Computed properties of Nb3V3Sn2 (R32)

The starting structure is that of Nb3Sn (Pm-3n), with half of the Nb replaced by V in one ordered arrangement.

The geometry is from LDA (VASP, 500 eV cutoff) under symmetry constraints. Single-point runs followed with rSCAN (GPAW). Values from the machine-learned potential MACE-MPA-0 follow a separate relaxation.

Computing times, on virtual CPUs of a shared server
Method | k-points | One run
LDA (VASP) | 7×7×7 | not given
rSCAN (GPAW) | 7×7×7 | 6.2 min on 8 CPUs
MACE-MPA-0 | n/a | under 1 s on 1 CPU
One run is the wall time to compute the 8-atom cell from scratch, at fixed geometry with those k-points, plus any analysis of its bands, orbitals and charges, which differs between methods.

The density of states is a broadened average over interpolated bands, and can be 20% or more from the value at the Fermi level itself.

{"space_group": "R32 (No. 155, hexagonal axes)", "abc_angstrom": [7.228, 7.228, 8.575], "angles": [90, 90, 120], "sites": [["V", "9d", 0, 0.2676, 0], ["Nb", "9e", 0, 0.7528, 0.5], ["Sn", "6c", 0, 0, 0.2354]]}

Property | LDA | MACE-MPA-0 | rSCAN
Formation energy (eV/atom) | −0.134 | −0.108 | n/a
Volume per atom (Å³) | 16.16 | 17.41 | n/a
Bulk modulus (GPa) | n/a | 124 | n/a
Density of states at E_F (states/eV per atom) | 1.37 | n/a | 1.24
Highest phonon at Γ (cm⁻¹) | 241 | 203 | n/a

It has no band gap in LDA, and the states at the Fermi level are mainly V d and Nb d.

At 0 K, LDA finds no imaginary vibration at the zone centre.